MoSnS4 (Cmmm)

This crystal was built from VSnS4 (Cmmm; itself made from SnO2 by substitution) by replacing V by Mo.

How was it computed?
VASP relaxed the cell in PBEsol, with PBE PAW potentials (S, Mo_sv, Sn_d), a 500 eV cutoff, Gaussian smearing of 0.1 eV. That geometry also served for r2SCAN (VASP). A copy was also relaxed with the machine-learned potential MACE-MPA-0.

Computing times, on virtual CPUs of a shared server
Method | k-points | One run
PBEsol (VASP) | 6×6×9 | 2.1 min on 1 CPU
r2SCAN (VASP) | 6×6×9 | 3.7 min on 1 CPU
MACE-MPA-0 | n/a | under 1 s on 1 CPU
One run is the wall time to compute the 6-atom cell from scratch, at fixed geometry with those k-points, plus any analysis of its bands, orbitals and charges, which differs between methods.

A machine-learned potential finds that this structure, once disturbed, distorts and gains at least 135 meV per atom. The density of states is a broadened average over interpolated bands, and can be 20% or more from the value at the Fermi level itself. The formation energy's elemental references include the S8 molecule.

Where are the atoms?
The crystal is orthorhombic (Cmmm). Its primitive cell in extended XYZ format, in Å:
6
Lattice="3.9876 -4.0335 0 3.9876 4.0335 0 0 0 3.878" pbc="T T T"
S 1.422 0 1.939
S 6.553 0 1.939
S 3.988 -1.683 0
S 3.988 1.683 0
Mo 0 0 0
Sn 3.988 0 1.939

What is known of its stability?
At 0 K, MACE-MPA-0 finds it unstable, with imaginary vibration at the zone centre (down to 65i cm⁻¹).

What does the calculation predict?
Method | Formation energy (eV/atom) | Volume per atom (Å³) | Density of states at E_F (states/eV per atom)
PBEsol | −0.318 | 20.79 | 0.51
MACE-MPA-0 | −0.271 | 21.58 | n/a
r2SCAN | n/a | n/a | 0.44

It has no band gap in PBEsol, and the states at the Fermi level are mainly Mo d and S p.